Relaxed structures: SrYCo4C4

Biaxial strain was applied to SrYCo4C4 in the (001) plane. Positive strain is tensile. Indices refer to the conventional cell of the ordered crystal (F222). The atoms and the rest of the lattice relaxed, so that the only stress is the imposed one.

SrYCo4C4 (F222), relaxed in PBEsol (VASP):
{"group": "F222", "cell": {"a": 5.802, "b": 8.634, "c": 8.957}, "sites": [["C", "8f", 0, 0.1791, 0.5], ["C", "8i", 0.25, 0.0674, 0.75], ["Co", "8g", 0, 0, 0.3652], ["Co", "8h", 0.25, 0.25, 0.6173], ["Sr", "4a", 0, 0, 0], ["Y", "4c", 0.25, 0.25, 0.25]]}

SrYCo4C4 (F222), -1% biaxial strain in the (001) plane, relaxed in PBEsol (VASP):
{"group": "F222", "cell": {"a": 5.744, "b": 8.548, "c": 9.05}, "sites": [["C", "8f", 0, 0.1793, 0.5], ["C", "8i", 0.25, 0.0668, 0.75], ["Co", "8g", 0, 0, 0.3663], ["Co", "8h", 0.25, 0.25, 0.6185], ["Sr", "4a", 0, 0, 0], ["Y", "4c", 0.25, 0.25, 0.25]]}

SrYCo4C4 (F222), -2% biaxial strain in the (001) plane, relaxed in PBEsol (VASP):
{"group": "F222", "cell": {"a": 5.686, "b": 8.462, "c": 9.151}, "sites": [["C", "8f", 0, 0.1796, 0.5], ["C", "8i", 0.25, 0.0663, 0.75], ["Co", "8g", 0, 0, 0.3674], ["Co", "8h", 0.25, 0.25, 0.6197], ["Sr", "4a", 0, 0, 0], ["Y", "4c", 0.25, 0.25, 0.25]]}

SrYCo4C4 (F222), -3% biaxial strain in the (001) plane, relaxed in PBEsol (VASP):
{"group": "F222", "cell": {"a": 5.628, "b": 8.376, "c": 9.261}, "sites": [["C", "8f", 0, 0.1798, 0.5], ["C", "8i", 0.25, 0.0658, 0.75], ["Co", "8g", 0, 0, 0.3687], ["Co", "8h", 0.25, 0.25, 0.6211], ["Sr", "4a", 0, 0, 0], ["Y", "4c", 0.25, 0.25, 0.25]]}

SrYCo4C4 (F222), -3% biaxial strain in the (001) plane, other dimensions held, relaxed in PBEsol (VASP):
{"group": "F222", "cell": {"a": 5.628, "b": 8.376, "c": 8.957}, "sites": [["C", "8f", 0, 0.1807, 0.5], ["C", "8i", 0.25, 0.0653, 0.75], ["Co", "8g", 0, 0, 0.3672], ["Co", "8h", 0.25, 0.25, 0.6192], ["Sr", "4a", 0, 0, 0], ["Y", "4c", 0.25, 0.25, 0.25]]}
